Relaxed structures: MgCd4ZnSe6

One point defect at a time was put into MgCd4ZnSe6: Se vacancy (site 5 of 6); Cd vacancy (site 4 of 4); Mg interstitial. The perfect cell has 36 atoms. Its lattice was held, and the atoms relaxed.

MgCd4ZnSe6 (Cm), relaxed in r2SCAN (VASP):
{"group": "Cm", "cell": {"a": 15.741, "b": 4.254, "c": 10.179, "beta": 105.41}, "sites": [["Cd", "2a", 0.1131, 0.5, 0.7266], ["Cd", "2a", 0.2221, 0, 0.4376], ["Cd", "2a", 0.3859, 0.5, 0.7865], ["Cd", "2a", 0.4424, 0.5, 0.3811], ["Mg", "2a", 0.0582, 0.5, 0.1095], ["Se", "2a", 0.0968, 0, 0.5671], ["Se", "2a", 0.1543, 0, 0.1698], ["Se", "2a", 0.2638, 0.5, 0.9236], ["Se", "2a", 0.321, 0.5, 0.5177], ["Se", "2a", 0.4265, 0, 0.2194], ["Se", "2a", 0.487, 0, 0.854], ["Zn", "2a", 0.2774, 0, 0.0588]]}

MgCd4ZnSe6 (Cm), relaxed in PBEsol (VASP):
{"group": "Cm", "cell": {"a": 15.665, "b": 4.23, "c": 10.096, "beta": 105.45}, "sites": [["Cd", "2a", 0.1132, 0.5, 0.7262], ["Cd", "2a", 0.2222, 0, 0.4383], ["Cd", "2a", 0.3858, 0.5, 0.7865], ["Cd", "2a", 0.4422, 0.5, 0.3817], ["Mg", "2a", 0.0583, 0.5, 0.1101], ["Se", "2a", 0.0968, 0, 0.5669], ["Se", "2a", 0.1553, 0, 0.1704], ["Se", "2a", 0.2637, 0.5, 0.9229], ["Se", "2a", 0.3207, 0.5, 0.5177], ["Se", "2a", 0.426, 0, 0.2204], ["Se", "2a", 0.4866, 0, 0.8523], ["Zn", "2a", 0.2775, 0, 0.0583]]}

A neutral Se vacancy (site 5 of 6) in MgCd4ZnSe6 (Cm), 36-atom cell, relaxed in r2SCAN (VASP):
35
Lattice="-7.8703 6.3806 0.0101 7.8703 6.3806 -0.0101 2.6916 0 -9.8163" pbc="T T T"
Zn 6.867 4.219 -9.241
Zn -0.978 6.381 -9.234
Zn 6.867 8.542 -9.241
Mg 3.306 6.381 -8.8
Mg 3.294 2.156 -8.651
Mg 3.294 10.605 -8.651
Se 4.663 4.289 -8.104
Se -3.222 6.381 -8.142
Se 4.663 8.472 -8.104
Se 0.942 6.381 -7.668
Se 0.872 2.071 -7.605
Se 0.872 10.69 -7.605
Cd 0.8 4.263 -6.04
Cd 7.975 6.381 -5.979
Cd 0.8 8.498 -6.04
Cd 5.368 4.809 -5.51
Cd -2.946 6.381 -5.486
Cd 5.368 7.952 -5.51
Se -1.579 4.117 -4.816
Se -1.579 8.644 -4.816
Se -5.418 6.381 -4.372
Se 2.894 4.295 -4.349
Se 2.894 8.467 -4.349
Cd 2.577 2.128 -2.798
Cd 2.48 6.381 -2.781
Cd 2.577 10.633 -2.798
Cd -1.258 4.252 -2.19
Cd -1.258 8.51 -2.19
Se 0.168 6.381 -1.506
Cd 6.77 6.381 -1.542
Se 0.251 2.198 -1.416
Se 0.251 10.563 -1.416
Se -3.522 4.265 -0.781
Se 4.302 6.381 -0.765
Se -3.522 8.496 -0.781

A neutral Se vacancy (site 5 of 6) in MgCd4ZnSe6 (Cm), 36-atom cell, relaxed in PBEsol (VASP):
35
Lattice="-7.8327 6.3444 0.009 7.8327 6.3444 -0.009 2.6775 0 -9.7342" pbc="T T T"
Zn 6.835 4.199 -9.164
Zn -0.973 6.344 -9.173
Zn 6.835 8.49 -9.164
Mg 3.289 6.344 -8.727
Mg 3.268 2.142 -8.568
Mg 3.268 10.547 -8.568
Se -3.194 6.344 -8.072
Se 4.652 4.265 -8.024
Se 4.652 8.424 -8.024
Se 0.925 6.344 -7.598
Se 0.849 2.055 -7.517
Se 0.849 10.633 -7.517
Cd 0.789 4.244 -5.98
Cd 0.789 8.445 -5.98
Cd 7.923 6.344 -5.91
Cd 5.346 4.791 -5.457
Cd 5.346 7.898 -5.457
Cd -2.933 6.344 -5.437
Se -1.582 4.088 -4.782
Se -1.582 8.601 -4.782
Se 2.887 4.269 -4.32
Se -5.396 6.344 -4.345
Se 2.887 8.42 -4.32
Cd 2.57 2.114 -2.779
Cd 2.476 6.344 -2.765
Cd 2.57 10.575 -2.779
Cd -1.251 4.226 -2.178
Cd -1.251 8.462 -2.178
Se 0.168 6.344 -1.517
Cd 6.742 6.344 -1.536
Se 0.254 2.19 -1.418
Se 0.254 10.499 -1.418
Se -3.501 4.237 -0.782
Se 4.284 6.344 -0.76
Se -3.501 8.452 -0.782

A neutral Cd vacancy (site 4 of 4) in MgCd4ZnSe6 (Cm), 36-atom cell, spin-polarized, relaxed in r2SCAN (VASP):
35
Lattice="-7.8703 6.3806 0.0101 7.8703 6.3806 -0.0101 2.6916 0 -9.8163" pbc="T T T"
Zn 6.867 4.254 -9.241
Zn -0.967 6.385 -9.221
Zn 6.903 8.503 -9.231
Mg 3.328 2.136 -8.704
Mg 3.328 6.372 -8.704
Mg 3.318 10.634 -8.726
Se 4.684 4.254 -8.14
Se -3.197 6.375 -8.115
Se 4.673 8.513 -8.125
Se 0.94 10.634 -7.666
Se 0.933 2.125 -7.622
Se 0.933 6.383 -7.622
Cd 8.538 6.358 -6.05
Cd 0.871 4.254 -5.976
Cd 0.668 8.53 -6.04
Cd -2.84 6.453 -5.471
Cd 5.03 8.435 -5.481
Se 6.23 6.202 -4.792
Se -1.64 8.686 -4.782
Se -1.51 4.254 -4.733
Se 2.938 4.254 -4.349
Se -5.207 6.388 -4.239
Se 2.663 8.5 -4.249
Cd 2.525 2.226 -2.742
Cd 2.525 6.281 -2.742
Cd 2.509 10.634 -2.677
Cd 6.638 6.371 -2.197
Cd -1.232 8.517 -2.186
Cd -1.209 4.254 -2.09
Se 0.198 2.114 -1.442
Se 0.198 6.394 -1.442
Se 0.177 10.634 -1.426
Se 4.366 6.389 -0.772
Se -3.504 8.499 -0.762
Se -3.506 4.254 -0.742

A neutral Cd vacancy (site 4 of 4) in MgCd4ZnSe6 (Cm), 36-atom cell, spin-polarized, relaxed in PBEsol (VASP) (doubtful):
35
Lattice="-7.8327 6.3444 0.009 7.8327 6.3444 -0.009 2.6775 0 -9.7342" pbc="T T T"
Zn 6.797 4.23 -9.153
Zn 6.881 8.452 -9.154
Zn -0.952 6.352 -9.145
Mg 3.339 2.159 -8.628
Mg 3.339 6.3 -8.628
Mg 3.302 10.574 -8.645
Se 4.669 8.459 -8.052
Se -3.164 6.345 -8.043
Se 4.698 4.23 -7.944
Se 0.919 10.574 -7.595
Se 0.93 2.107 -7.547
Se 0.93 6.353 -7.547
Cd 8.462 6.32 -5.983
Cd 0.629 8.484 -5.974
Cd 0.865 4.23 -5.923
Cd -2.816 6.432 -5.416
Cd 5.017 8.372 -5.425
Se 6.15 6.107 -4.766
Se -1.683 8.696 -4.757
Se -1.505 4.23 -4.701
Se 2.954 4.23 -4.333
Se -5.187 6.354 -4.215
Se 2.646 8.45 -4.224
Cd 2.512 2.222 -2.729
Cd 2.512 6.237 -2.729
Cd 2.505 10.574 -2.661
Cd 6.602 6.335 -2.197
Cd -1.23 8.468 -2.188
Cd -1.197 4.23 -2.078
Se 0.198 2.097 -1.452
Se 0.198 6.362 -1.452
Se 0.175 10.574 -1.437
Se 4.346 6.347 -0.775
Se -3.487 8.456 -0.766
Se -3.483 4.23 -0.743

A neutral Mg interstitial in MgCd4ZnSe6 (Cm), 36-atom cell, relaxed in r2SCAN (VASP):
37
Lattice="-7.8703 6.3806 0.0101 7.8703 6.3806 -0.0101 2.6916 0 -9.8163" pbc="T T T"
Mg 6.891 4.254 -9.213
Zn -1.026 6.31 -9.105
Zn 6.844 8.579 -9.116
Mg 3.267 2.108 -8.656
Mg 3.267 6.399 -8.656
Mg 3.333 10.634 -8.605
Se 4.564 4.254 -8.087
Se -3.245 6.386 -8.012
Se 4.625 8.502 -8.022
Se 0.916 2.138 -7.578
Se 0.916 6.369 -7.578
Se 0.986 10.634 -7.559
Cd 0.661 4.254 -6.018
Cd 8.645 6.392 -6.025
Cd 0.774 8.496 -6.015
Cd 4.995 4.254 -5.501
Cd -2.875 6.383 -5.403
Cd 4.995 8.505 -5.413
Se 6.365 6.384 -4.709
Se -1.506 8.504 -4.699
Se -1.563 4.254 -4.605
Se 2.601 4.254 -4.203
Se -5.199 6.376 -4.16
Se 2.671 8.512 -4.17
Cd 2.472 2.088 -2.596
Zn 4.827 4.254 -2.554
Cd 2.472 6.42 -2.596
Cd 2.569 10.634 -2.6
Cd -1.216 4.254 -1.976
Cd 6.67 6.326 -2.04
Cd -1.2 8.562 -2.03
Se 0.158 2.101 -1.349
Se 0.158 6.406 -1.349
Se 0.292 10.634 -1.293
Se 4.33 6.546 -0.665
Se -3.541 8.342 -0.655
Se -3.502 4.254 -0.64

A neutral Mg interstitial in MgCd4ZnSe6 (Cm), 36-atom cell, relaxed in PBEsol (VASP):
37
Lattice="-7.8327 6.3444 0.009 7.8327 6.3444 -0.009 2.6775 0 -9.7342" pbc="T T T"
Mg 6.875 4.23 -9.162
Zn -1.023 6.267 -9.032
Zn 6.809 8.536 -9.041
Mg 3.252 2.101 -8.574
Mg 3.252 6.358 -8.574
Mg 3.313 10.574 -8.528
Se 4.564 4.23 -8.008
Se -3.219 6.352 -7.94
Se 4.614 8.451 -7.949
Se 0.898 2.125 -7.509
Se 0.898 6.334 -7.509
Se 0.974 10.574 -7.473
Cd 0.639 4.23 -5.967
Cd 8.588 6.359 -5.964
Cd 0.755 8.444 -5.955
Cd 4.965 4.23 -5.44
Cd 4.958 8.456 -5.356
Cd -2.875 6.347 -5.346
Se 6.322 6.347 -4.655
Se -1.57 4.23 -4.567
Se -1.511 8.456 -4.646
Se 2.583 4.23 -4.188
Se -5.186 6.342 -4.123
Se 2.646 8.462 -4.132
Cd 2.486 2.098 -2.59
Cd 2.486 6.361 -2.59
Cd 2.535 10.574 -2.58
Zn 4.824 4.23 -2.522
Cd -1.216 4.23 -1.96
Cd 6.652 6.326 -2.018
Cd -1.181 8.478 -2.009
Se 0.18 2.108 -1.354
Se 0.18 6.352 -1.354
Se 0.256 10.574 -1.303
Se 4.326 6.524 -0.68
Se -3.507 8.28 -0.671
Se -3.493 4.23 -0.65
